Relaxed structures: Zn3SSe2

In Zn3SSe2, one Se atom in 12 (site 1 of 4) was replaced by As, Sb or Te. All runs used one cell of 36 atoms, in which the atoms and the lattice relaxed.

Zn3SSe2 (Cm), relaxed in r2SCAN:
{"group": "Cm", "cell": {"a": 14.616, "b": 3.935, "c": 9.391, "beta": 105.7}, "sites": [["S", "2a", 0.2377, 0.5, 0.5997], ["S", "2a", 0.4018, 0, 0.9278], ["Se", "2a", 0.0134, 0, 0.656], ["Se", "2a", 0.0692, 0, 0.2636], ["Se", "2a", 0.1816, 0.5, 0.9838], ["Se", "2a", 0.3452, 0, 0.3205], ["Zn", "2a", 0.0515, 0.5, 0.1034], ["Zn", "2a", 0.1152, 0.5, 0.7169], ["Zn", "2a", 0.2227, 0, 0.4542], ["Zn", "2a", 0.2821, 0, 0.0519], ["Zn", "2a", 0.3854, 0.5, 0.7822], ["Zn", "2a", 0.4441, 0.5, 0.3901]]}

Zn3SSe2 (Cm), relaxed in PBEsol:
{"group": "Cm", "cell": {"a": 14.53, "b": 3.911, "c": 9.336, "beta": 105.7}, "sites": [["S", "2a", 0.2379, 0.5, 0.5996], ["S", "2a", 0.4017, 0, 0.9276], ["Se", "2a", 0.0134, 0, 0.6562], ["Se", "2a", 0.0693, 0, 0.2636], ["Se", "2a", 0.1815, 0.5, 0.9838], ["Se", "2a", 0.3451, 0, 0.3204], ["Zn", "2a", 0.0513, 0.5, 0.1032], ["Zn", "2a", 0.1154, 0.5, 0.7166], ["Zn", "2a", 0.2227, 0, 0.4545], ["Zn", "2a", 0.2822, 0, 0.0517], ["Zn", "2a", 0.3852, 0.5, 0.7824], ["Zn", "2a", 0.4442, 0.5, 0.3902]]}

Zn3SSe2 (Cm), relaxed in r2SCAN+D3(BJ)-ATM:
{"group": "Cm", "cell": {"a": 14.56, "b": 3.919, "c": 9.355, "beta": 105.72}, "sites": [["S", "2a", 0.2378, 0.5, 0.5996], ["S", "2a", 0.4018, 0, 0.9277], ["Se", "2a", 0.0134, 0, 0.6561], ["Se", "2a", 0.0692, 0, 0.2636], ["Se", "2a", 0.1816, 0.5, 0.9838], ["Se", "2a", 0.3451, 0, 0.3205], ["Zn", "2a", 0.0515, 0.5, 0.1033], ["Zn", "2a", 0.1153, 0.5, 0.7168], ["Zn", "2a", 0.2227, 0, 0.4543], ["Zn", "2a", 0.2822, 0, 0.0518], ["Zn", "2a", 0.3854, 0.5, 0.7822], ["Zn", "2a", 0.4442, 0.5, 0.3901]]}

As substituting for Se (site 1 of 4) in Zn3SSe2 (Cm), 1 in 12, relaxed in r2SCAN:
36
Lattice="-2.5794 0 9.041 7.3337 -5.8777 -0.0212 7.3337 5.8777 -0.0212" pbc="T T T"
Zn 11.349 -1.905 0.402
Zn 11.349 1.905 0.402
Zn 4.005 0 0.458
Zn 7.828 -3.906 0.917
Zn 7.872 0 0.874
Zn 7.828 3.906 0.917
Se 7.647 -1.952 2.371
Se 0.327 0 2.381
Se 7.647 1.952 2.371
Se 4.227 -3.916 2.876
Se 4.216 0 2.891
Se 4.227 3.916 2.876
Zn 5.509 -1.958 3.508
Zn 12.838 0 3.483
Zn 5.509 1.958 3.508
Zn 9.424 -1.96 4.065
Zn 2.082 0 4.104
Zn 9.424 1.96 4.065
S 1.933 -1.963 5.417
S 9.287 0 5.376
S 1.933 1.963 5.417
Se 5.835 -1.949 5.913
Se -1.494 0 5.931
Se 5.835 1.949 5.913
Zn 7.175 -3.912 6.459
Zn 7.223 0 6.491
Zn 7.175 3.912 6.459
Zn 10.972 0 7.034
Zn 3.637 -1.949 7.059
Zn 3.637 1.949 7.059
S 3.519 -3.91 8.369
S 3.474 0 8.384
S 3.519 3.91 8.369
Se 0.124 -1.97 8.896
As 7.431 0 8.874
Se 0.124 1.97 8.896

As substituting for Se (site 1 of 4) in Zn3SSe2 (Cm), 1 in 12, relaxed in PBEsol:
36
Lattice="-2.5677 0 8.987 7.2916 -5.8403 -0.0235 7.2916 5.8403 -0.0235" pbc="T T T"
Zn 11.289 -1.893 0.39
Zn 11.289 1.893 0.39
Zn 3.981 0 0.453
Zn 7.783 -3.88 0.909
Zn 7.819 0 0.866
Zn 7.783 3.88 0.909
Se 7.602 -1.939 2.356
Se 0.325 0 2.367
Se 7.602 1.939 2.356
Se 4.198 -3.891 2.853
Se 4.189 0 2.873
Se 4.198 3.891 2.853
Zn 5.476 -1.947 3.487
Zn 12.763 0 3.457
Zn 5.476 1.947 3.487
Zn 9.37 -1.949 4.039
Zn 9.37 1.949 4.039
Zn 2.068 0 4.082
S 9.235 0 5.339
S 1.922 -1.95 5.384
S 1.922 1.95 5.384
Se 5.798 -1.934 5.88
Se -1.49 0 5.897
Se 5.798 1.934 5.88
Zn 7.134 -3.887 6.416
Zn 7.186 0 6.443
Zn 7.134 3.887 6.416
Zn 3.613 -1.935 7.016
Zn 10.905 0 6.99
Zn 3.613 1.935 7.016
S 3.497 -3.885 8.317
S 3.45 0 8.333
S 3.497 3.885 8.317
Se 0.119 -1.96 8.843
As 7.383 0 8.818
Se 0.119 1.96 8.843

As substituting for Se (site 1 of 4) in Zn3SSe2 (Cm), 1 in 12, relaxed in r2SCAN+D3(BJ)-ATM:
36
Lattice="-2.5718 0 9.0045 7.306 -5.853 -0.0228 7.306 5.853 -0.0228" pbc="T T T"
Zn 11.309 -1.897 0.396
Zn 11.309 1.897 0.396
Zn 3.99 0 0.456
Zn 7.8 -3.889 0.912
Zn 7.841 0 0.867
Zn 7.8 3.889 0.912
Se 7.616 -1.943 2.36
Se 0.325 0 2.371
Se 7.616 1.943 2.36
Se 4.208 -3.899 2.862
Se 4.197 0 2.879
Se 4.208 3.899 2.862
Zn 5.487 -1.949 3.492
Zn 12.789 0 3.465
Zn 5.487 1.949 3.492
Zn 9.388 -1.953 4.046
Zn 9.388 1.953 4.046
Zn 2.072 0 4.088
S 1.925 -1.955 5.395
S 9.251 0 5.351
S 1.925 1.955 5.395
Se 5.811 -1.939 5.889
Se -1.491 0 5.908
Se 5.811 1.939 5.889
Zn 7.147 -3.895 6.43
Zn 7.147 3.895 6.43
Zn 7.197 0 6.461
Zn 3.622 -1.94 7.029
Zn 10.928 0 7.003
Zn 3.622 1.94 7.029
S 3.504 -3.894 8.334
S 3.459 0 8.35
S 3.504 3.894 8.334
As 7.401 0 8.836
Se 0.122 -1.963 8.86
Se 0.122 1.963 8.86

As substituting for Se (site 1 of 4) in Zn3SSe2 (Cm), 1 in 12, relaxed in HSE06:
36
Lattice="-2.5824 0 9.1145 7.3823 -5.9048 -0.0099 7.3823 5.9048 -0.0099" pbc="T T T"
Zn 11.445 -1.91 0.44
Zn 11.445 1.91 0.44
Zn 4.025 0 0.466
Zn 7.881 -3.923 0.942
Zn 7.911 0 0.902
Zn 7.881 3.923 0.942
Se 7.705 -1.963 2.408
Se 0.34 0 2.404
Se 7.705 1.963 2.408
Se 4.262 -3.938 2.91
Se 4.247 0 2.913
Se 4.262 3.938 2.91
Zn 5.549 -1.965 3.545
Zn 12.936 0 3.54
Zn 5.549 1.965 3.545
Zn 9.493 -1.968 4.114
Zn 2.104 0 4.141
Zn 9.493 1.968 4.114
S 9.359 0 5.439
S 1.957 -1.972 5.468
S 1.957 1.972 5.468
Se 5.877 -1.959 5.964
Se -1.492 0 5.98
Se 5.877 1.959 5.964
Zn 7.23 -3.926 6.523
Zn 7.271 0 6.549
Zn 7.23 3.926 6.523
Zn 3.669 -1.957 7.124
Zn 11.054 0 7.108
Zn 3.669 1.957 7.124
S 3.561 -3.93 8.449
S 3.561 3.93 8.449
S 3.506 0 8.461
As 7.478 0 8.948
Se 0.137 -1.994 8.966
Se 0.137 1.994 8.966

Sb substituting for Se (site 1 of 4) in Zn3SSe2 (Cm), 1 in 12, relaxed in r2SCAN:
36
Lattice="-2.5967 0 9.081 7.3717 -5.9052 -0.0245 7.3717 5.9052 -0.0245" pbc="T T T"
Zn 11.504 -2.025 0.423
Zn 11.504 2.025 0.423
Zn 3.991 0 0.466
Zn 7.883 -3.917 0.931
Zn 7.771 0 0.943
Zn 7.883 3.917 0.931
Se 7.655 -1.98 2.407
Se 0.327 0 2.388
Se 7.655 1.98 2.407
Se 4.251 -3.933 2.899
Se 4.23 0 2.905
Se 4.251 3.933 2.899
Zn 5.51 -1.971 3.537
Zn 12.91 0 3.494
Zn 5.51 1.971 3.537
Zn 9.471 -1.98 4.066
Zn 2.087 0 4.12
Zn 9.471 1.98 4.066
S 1.94 -1.972 5.439
S 9.365 0 5.362
S 1.94 1.972 5.439
Se 5.858 -1.966 5.932
Se 5.858 1.966 5.932
Se -1.5 0 5.955
Zn 7.259 0 6.367
Zn 7.212 -3.934 6.48
Zn 7.212 3.934 6.48
Zn 3.655 -1.942 7.081
Zn 11.032 0 7.058
Zn 3.655 1.942 7.081
S 3.578 -3.913 8.39
S 3.439 0 8.416
S 3.578 3.913 8.39
Se 0.119 -1.97 8.931
Sb 7.454 0 8.918
Se 0.119 1.97 8.931

Sb substituting for Se (site 1 of 4) in Zn3SSe2 (Cm), 1 in 12, relaxed in PBEsol:
36
Lattice="-2.5844 0 9.0237 7.3292 -5.8665 -0.0265 7.3292 5.8665 -0.0265" pbc="T T T"
Zn 11.444 -2.01 0.411
Zn 11.444 2.01 0.411
Zn 3.965 0 0.461
Zn 7.837 -3.89 0.921
Zn 7.715 0 0.936
Zn 7.837 3.89 0.921
Se 7.609 -1.966 2.39
Se 0.326 0 2.373
Se 7.609 1.966 2.39
Se 4.223 -3.91 2.875
Se 4.204 0 2.887
Se 4.223 3.91 2.875
Zn 5.475 -1.961 3.517
Zn 12.835 0 3.467
Zn 5.475 1.961 3.517
Zn 9.416 -1.967 4.038
Zn 9.416 1.967 4.038
Zn 2.074 0 4.095
S 9.314 0 5.323
S 1.929 -1.959 5.403
S 1.929 1.959 5.403
Se 5.823 -1.951 5.899
Se -1.494 0 5.919
Se 5.823 1.951 5.899
Zn 7.224 0 6.321
Zn 7.172 -3.908 6.435
Zn 7.172 3.908 6.435
Zn 3.63 -1.929 7.036
Zn 10.964 0 7.011
Zn 3.63 1.929 7.036
S 3.557 -3.888 8.333
S 3.557 3.888 8.333
S 3.413 0 8.361
Se 0.114 -1.962 8.874
Sb 7.403 0 8.862
Se 0.114 1.962 8.874

Sb substituting for Se (site 1 of 4) in Zn3SSe2 (Cm), 1 in 12, relaxed in r2SCAN+D3(BJ)-ATM:
36
Lattice="-2.5888 0 9.0442 7.3438 -5.8796 -0.026 7.3438 5.8796 -0.026" pbc="T T T"
Zn 11.465 -2.016 0.418
Zn 11.465 2.016 0.418
Zn 3.976 0 0.464
Zn 7.854 -3.9 0.925
Zn 7.739 0 0.937
Zn 7.854 3.9 0.925
Se 7.625 -1.971 2.396
Se 0.325 0 2.378
Se 7.625 1.971 2.396
Se 4.233 -3.917 2.886
Se 4.211 0 2.894
Se 4.233 3.917 2.886
Zn 5.488 -1.963 3.522
Zn 12.861 0 3.477
Zn 5.488 1.963 3.522
Zn 9.434 -1.972 4.047
Zn 9.434 1.972 4.047
Zn 2.076 0 4.104
S 9.33 0 5.337
S 1.932 -1.964 5.416
S 1.932 1.964 5.416
Se 5.833 -1.957 5.908
Se -1.496 0 5.932
Se 5.833 1.957 5.908
Zn 7.232 0 6.337
Zn 7.184 -3.916 6.451
Zn 7.184 3.916 6.451
Zn 10.988 0 7.027
Zn 3.639 -1.933 7.051
Zn 3.639 1.933 7.051
S 3.565 -3.896 8.354
S 3.422 0 8.38
S 3.565 3.896 8.354
Se 0.116 -1.963 8.895
Sb 7.424 0 8.88
Se 0.116 1.963 8.895

Sb substituting for Se (site 1 of 4) in Zn3SSe2 (Cm), 1 in 12, relaxed in HSE06:
36
Lattice="-2.6085 0 9.1381 7.4153 -5.9456 -0.0218 7.4153 5.9456 -0.0218" pbc="T T T"
Zn 11.576 -2.043 0.431
Zn 11.576 2.043 0.431
Zn 4.011 0 0.472
Zn 7.928 -3.944 0.942
Zn 7.928 3.944 0.942
Zn 7.806 0 0.961
Se 7.702 -1.996 2.426
Se 0.333 0 2.403
Se 7.702 1.996 2.426
Se 4.279 -3.963 2.918
Se 4.261 0 2.925
Se 4.279 3.963 2.918
Zn 12.99 0 3.522
Zn 5.543 -1.987 3.564
Zn 5.543 1.987 3.564
Zn 9.529 -1.994 4.094
Zn 2.103 0 4.144
Zn 9.529 1.994 4.094
S 9.423 0 5.399
S 1.956 -1.985 5.473
S 1.956 1.985 5.473
Se 5.897 -1.981 5.974
Se -1.505 0 5.991
Se 5.897 1.981 5.974
Zn 7.301 0 6.403
Zn 7.257 -3.963 6.525
Zn 7.257 3.963 6.525
Zn 3.678 -1.955 7.128
Zn 11.099 0 7.107
Zn 3.678 1.955 7.128
S 3.604 -3.94 8.444
S 3.604 3.94 8.444
S 3.461 0 8.469
Se 0.122 -1.985 8.987
Sb 7.493 0 8.982
Se 0.122 1.985 8.987

Te substituting for Se (site 1 of 4) in Zn3SSe2 (Cm), 1 in 12, relaxed in r2SCAN:
36
Lattice="-2.5557 0 9.0831 7.342 -5.9286 0.0003 7.342 5.9286 0.0003" pbc="T T T"
Zn 11.432 -2.072 0.495
Zn 3.984 0 0.477
Zn 11.432 2.072 0.495
Zn 7.847 -3.946 0.948
Zn 7.847 3.946 0.948
Zn 7.711 0 1
Se 7.657 -1.992 2.42
Se 0.341 0 2.392
Se 7.657 1.992 2.42
Se 4.257 -3.946 2.926
Se 4.243 0 2.915
Se 4.257 3.946 2.926
Zn 12.869 0 3.544
Zn 5.504 -1.98 3.558
Zn 5.504 1.98 3.558
Zn 9.453 -1.984 4.114
Zn 2.103 0 4.127
Zn 9.453 1.984 4.114
S 1.957 -1.977 5.447
S 9.327 0 5.413
S 1.957 1.977 5.447
Se 5.857 -1.985 5.948
Se 5.857 1.985 5.948
Se -1.477 0 5.957
Zn 7.202 0 6.389
Zn 7.203 -3.953 6.511
Zn 7.203 3.953 6.511
Zn 3.664 -1.963 7.099
Zn 11.002 0 7.105
Zn 3.664 1.963 7.099
S 3.569 -3.935 8.417
S 3.486 0 8.426
S 3.569 3.935 8.417
Se 0.152 -1.961 8.934
Te 7.489 0 8.943
Se 0.152 1.961 8.934

Te substituting for Se (site 1 of 4) in Zn3SSe2 (Cm), 1 in 12, relaxed in PBEsol:
36
Lattice="-2.5409 0 9.0277 7.2985 -5.8916 0 7.2985 5.8916 0" pbc="T T T"
Zn 11.367 -2.059 0.49
Zn 3.961 0 0.473
Zn 11.367 2.059 0.49
Zn 7.798 -3.92 0.94
Zn 7.798 3.92 0.94
Zn 7.661 0 0.992
Se 7.612 -1.979 2.405
Se 0.341 0 2.377
Se 7.612 1.979 2.405
Se 4.23 -3.923 2.907
Se 4.217 0 2.896
Se 4.23 3.923 2.907
Zn 5.471 -1.968 3.538
Zn 12.795 0 3.522
Zn 5.471 1.968 3.538
Zn 9.396 -1.972 4.09
Zn 2.091 0 4.104
Zn 9.396 1.972 4.09
S 1.947 -1.964 5.412
S 9.274 0 5.379
S 1.947 1.964 5.412
Se 5.821 -1.972 5.916
Se -1.47 0 5.923
Se 5.821 1.972 5.916
Zn 7.163 0 6.347
Zn 7.163 -3.929 6.468
Zn 7.163 3.929 6.468
Zn 3.64 -1.951 7.057
Zn 10.933 0 7.063
Zn 3.64 1.951 7.057
S 3.548 -3.911 8.364
S 3.464 0 8.373
S 3.548 3.911 8.364
Se 0.149 -1.95 8.878
Te 7.442 0 8.888
Se 0.149 1.95 8.878

Te substituting for Se (site 1 of 4) in Zn3SSe2 (Cm), 1 in 12, relaxed in r2SCAN+D3(BJ)-ATM:
36
Lattice="-2.5474 0 9.0464 7.3138 -5.9038 -0.0009 7.3138 5.9038 -0.0009" pbc="T T T"
Zn 11.39 -2.064 0.491
Zn 3.969 0 0.475
Zn 11.39 2.064 0.491
Zn 7.817 -3.929 0.942
Zn 7.817 3.929 0.942
Zn 7.68 0 0.995
Se 7.627 -1.984 2.409
Se 0.339 0 2.382
Se 7.627 1.984 2.409
Se 4.238 -3.93 2.913
Se 4.224 0 2.902
Se 4.238 3.93 2.913
Zn 5.482 -1.971 3.543
Zn 12.82 0 3.527
Zn 5.482 1.971 3.543
Zn 9.415 -1.976 4.096
Zn 2.093 0 4.11
Zn 9.415 1.976 4.096
S 1.949 -1.968 5.424
S 9.292 0 5.388
S 1.949 1.968 5.424
Se 5.832 -1.977 5.924
Se -1.473 0 5.934
Se 5.832 1.977 5.924
Zn 7.175 0 6.359
Zn 7.175 -3.936 6.482
Zn 7.175 3.936 6.482
Zn 3.649 -1.955 7.069
Zn 10.958 0 7.074
Zn 3.649 1.955 7.069
S 3.555 -3.919 8.381
S 3.47 0 8.391
S 3.555 3.919 8.381
Se 0.149 -1.953 8.897
Te 7.458 0 8.905
Se 0.149 1.953 8.897

Te substituting for Se (site 1 of 4) in Zn3SSe2 (Cm), 1 in 12, relaxed in HSE06:
36
Lattice="-2.564 0 9.1396 7.3828 -5.9684 0.0051 7.3828 5.9684 0.0051" pbc="T T T"
Zn 11.491 -2.085 0.506
Zn 4.003 0 0.483
Zn 11.491 2.085 0.506
Zn 7.889 -3.972 0.961
Zn 7.753 0 1.014
Zn 7.889 3.972 0.961
Se 7.703 -2.005 2.439
Se 0.347 0 2.407
Se 7.703 2.005 2.439
Se 4.284 -3.973 2.946
Se 4.272 0 2.935
Se 4.284 3.973 2.946
Zn 5.537 -1.994 3.586
Zn 12.944 0 3.576
Zn 5.537 1.994 3.586
Zn 9.508 -1.997 4.145
Zn 9.508 1.997 4.145
Zn 2.119 0 4.153
S 1.973 -1.99 5.482
S 9.382 0 5.453
S 1.973 1.99 5.482
Se 5.895 -1.998 5.989
Se -1.48 0 5.993
Se 5.895 1.998 5.989
Zn 7.244 0 6.437
Zn 7.245 -3.98 6.558
Zn 7.245 3.98 6.558
Zn 3.688 -1.977 7.147
Zn 3.688 1.977 7.147
Zn 11.066 0 7.158
S 3.594 -3.962 8.474
S 3.512 0 8.483
S 3.594 3.962 8.474
Se 0.159 -1.974 8.99
Te 7.536 0 9.005
Se 0.159 1.974 8.99
